Hexagonal BaAuCu from first principles

The starting structure is a calculated one from the Alexandria database (agm003158844).

How was it computed?
The geometry is from r2SCAN (our DFT code, 500 eV cutoff) under symmetry constraints. Values from the hybrid HSE06 (our DFT code) follow a separate relaxation.

Computing times, on virtual CPUs of a shared AMD EPYC server
Method | k-points | One run
r2SCAN (our DFT code) | 9×9×9 | 44 s on 1 CPU
r2SCAN+D3(BJ)-ATM (our DFT code) | 9×9×9 | 26 s on 1 CPU
HSE06 (our DFT code) | 7×7×7 | 61 s on 2 CPUs
One run is the wall time to compute the 3-atom cell from scratch, at fixed geometry with those k-points, plus any analysis of its bands, orbitals and charges, which differs between methods.

The plasma energy is the unscreened one, from the bands' slopes on the Fermi surface, which was sampled on a fine grid of its own, and not on the k-mesh. It is not the plasmon's energy, which is shifted by transitions between bands. Among metals that have been measured, Drude fits to optical data mostly come within 10% of such values for simple and noble metals. They are up to about 40% lower for transition metals and their compounds, and lower still for strongly correlated ones. The mean over directions is a root mean square. Spin-orbit coupling can matter with Au: in tests on metals with 5d elements, it lowered the plasma energy by 5% typically and 17% at most. The resistivity is only the part that phonons cause in a perfect, ordered crystal, by the Boltzmann equation with harmonic phonons and no thermal expansion. In tests, half of 74 compounds measured 1.1 to 2 times r2SCAN's value, or 1.2 to 2.1 times PBEsol's, in part from their defects. A quarter measured more, carbides often several times as much, and a few about a third less than was computed. Spin-orbit coupling is left out, and can matter with Au: in tests with Ta, W, Re, Ir and Pt, leaving it out put the resistivity 4 to 36% low. The mean over directions is the inverse of the mean conductivity, and is near a polycrystal's value. HSE06 tends to make a metal's bands too wide and its moments too large, so a GGA is often nearer to measurement.

What does the calculation predict?
Property | r2SCAN | HSE06
Formation energy (eV/atom) | −0.468 | −0.447
Volume per atom (Å³) | 26.44 | 27.21
Resistivity from phonons at 300 K (mean over directions), in μΩ cm | 15.1 | n/a
Drude plasma energy (mean over directions), in eV | 4.00 | n/a

It has no band gap in r2SCAN. It has none in HSE06 either. VdW-DF2 in the program VASP disagrees on the formation energy, giving −0.742 eV/atom. LDA in the program Quantum ESPRESSO disagrees on the volume per atom, giving 24.45 Å³.

What is known of its stability?
At 0 K, r2SCAN finds no imaginary vibration in a supercell of 81 atoms.

Where are the atoms?
The crystal is hexagonal (P-6m2). Its primitive cell in extended XYZ format, in Å:
3
Lattice="4.5658 0 0 -2.2829 3.9541 0 0 0 4.3934" pbc="T T T"
Cu 0 2.636 2.197
Ba 0 0 0
Au 2.283 1.318 2.197